ScAl3O6 (Cm)

This crystal was derived from InGa3O6 (Cm; itself made from Ga2O3 by substitution) by replacing In by Sc, then replacing Ga by Al.

Structure relaxed by PBEsol in our DFT code. Also run on that structure: the hybrid HSE03 (our DFT code) and MS2 (VASP). Relaxed separately: the machine-learned potential MACE-MPA-0.

Computing times, on virtual CPUs of a shared Intel Xeon (Granite Rapids) server
Method | k-points | One run
PBEsol (our DFT code) | 9×4×9 | 88 s on 1 CPU
MS2 (VASP) | 9×4×9 | not given
HSE03 (our DFT code) | 5×2×5 | 86 s on 1 CPU
MACE-MPA-0 | n/a | under 1 s on 1 CPU
One run is the wall time to compute the 10-atom cell from scratch, at fixed geometry with those k-points, plus any analysis of its bands, orbitals and charges, which differs between methods.

Property | Method and value
Band gap (eV) | PBEsol gives 4.29, HSE03 gives 5.98, MS2 gives 4.82
Formation energy (eV/atom) | PBEsol gives −3.114, MACE-MPA-0 gives −3.193
Volume per atom (Å³) | PBEsol gives 9.62, MACE-MPA-0 gives 9.90
Harmonic-mean hole mass (m_e) | PBEsol gives 2.15

In PBEsol the gap is nearly direct; the valence edge is mainly O p; the conduction edge is mainly Sc d.

At 0 K, PBEsol finds no imaginary vibration at the zone centre, though MACE-MPA-0 finds it unstable against strain.

The crystal is monoclinic (Cm). Its primitive cell in extended XYZ format, in Å:
10
Lattice="-0.7733 2.8207 0 1.6523 0.453 -6.1067 -4.8128 -2.8358 0.0094" pbc="T T T"
O -4.604 -1.262 -1.301
O 0.811 1.739 -4.818
O -0.816 -0.224 -3.183
O -3.188 0.642 -2.827
O -2.078 0.947 -5.269
O -1.888 -0.518 -0.95
Al -1.435 1.123 -2.015
Al -2.498 -0.685 -3.988
Al -3.97 0.428 -1.09
Sc -0.003 -0.001 -5.044

Sc has 6 O at 1.93 to 2.29 Å; Al has 6 O at 1.76 to 2.29 Å.